Relaxed structures: In2GaAl3N6

One point defect at a time was put into In2GaAl3N6: N vacancy (site 6 of 6); In vacancy (site 2 of 2); H interstitial. The perfect cell has 36 atoms. Its lattice was held, and the atoms relaxed.

A neutral N vacancy (site 6 of 6) in In2GaAl3N6 (P3m1), 36-atom cell, relaxed in PBE (VASP):
{"group": "P31m", "cell": {"a": 5.671, "c": 16.229}, "sites": [["Al", "1a", 0, 0, 0.4943], ["Al", "2b", "1/3", "2/3", 0.4944], ["Al", "3c", 0, 0.6652, 0.8366], ["Al", "3c", 0, 0.6666, 0.3407], ["Ga", "1a", 0, 0, 0.9865], ["Ga", "2b", "1/3", "2/3", 0.997], ["In", "3c", 0, 0.3038, 0.1698], ["In", "3c", 0, 0.3332, 0.6663], ["N", "1a", 0, 0, 0.6099], ["N", "2b", "1/3", "2/3", 0.1164], ["N", "2b", "1/3", "2/3", 0.61], ["N", "3c", 0, 0.3327, 0.8036], ["N", "3c", 0, 0.3341, 0.3062], ["N", "3c", 0, 0.6652, 0.9553], ["N", "3c", 0, 0.6665, 0.4581]]}

A neutral In vacancy (site 2 of 2) in In2GaAl3N6 (P3m1), 36-atom cell, spin-polarized, relaxed in PBE (VASP):
{"group": "P31m", "cell": {"a": 5.671, "c": 16.229}, "sites": [["Al", "3c", 0, 0.3341, 0.8368], ["Al", "3c", 0, 0.3353, 0.3404], ["Al", "3c", 0, 0.6677, 0.4946], ["Ga", "3c", 0, 0.671, 0.9945], ["In", "1a", 0, 0, 0.6668], ["In", "2b", "1/3", "2/3", 0.1713], ["In", "2b", "1/3", "2/3", 0.6663], ["N", "1a", 0, 0, 0.3167], ["N", "1a", 0, 0, 0.8024], ["N", "2b", "1/3", "2/3", 0.3058], ["N", "2b", "1/3", "2/3", 0.8018], ["N", "3c", 0, 0.3342, 0.4586], ["N", "3c", 0, 0.3346, 0.9534], ["N", "3c", 0, 0.667, 0.6099], ["N", "3c", 0, 0.6697, 0.113]]}

A neutral H interstitial in In2GaAl3N6 (P3m1), 36-atom cell, relaxed in PBE (VASP):
37
Lattice="4.9111 2.8354 0 0 -5.6708 0 0 0 -16.2292" pbc="T T T"
Ga 1.681 -2.84 -16.195
Ga 0.044 -0.004 -16.195
Ga 3.318 -0.005 -16.195
N 0.044 -3.784 -15.552
N 1.681 -0.949 -15.552
N 3.318 1.886 -15.552
Al 0.044 -3.777 -13.672
Al 1.676 -0.945 -13.673
Al 3.323 1.891 -13.673
N 0.044 -1.89 -13.11
N 3.323 -1.887 -13.12
N 1.677 0.949 -13.12
In 3.213 -1.89 -10.949
In 0.044 -1.825 -10.901
In 1.786 0.946 -10.949
N 1.628 -2.846 -9.919
N 3.372 -0.01 -9.919
N 0.044 -5.461 -9.796
H 0.044 -4.445 -9.552
Al 1.684 -2.868 -8.033
Al 3.316 -0.032 -8.033
Al 0.044 -0.065 -7.912
N 0.044 -3.813 -7.428
N 1.688 -0.989 -7.44
N 3.312 1.847 -7.44
Al 0.044 -3.804 -5.527
Al 1.69 -0.983 -5.528
Al 3.31 1.853 -5.528
N 0.044 -1.916 -4.99
N 3.321 -1.925 -4.99
N 1.678 0.911 -4.99
In 0.044 -1.902 -2.786
In 3.319 -1.905 -2.786
In 1.681 0.931 -2.786
N 1.681 -2.849 -1.893
N 0.044 -0.012 -1.891
N 3.319 -0.013 -1.893
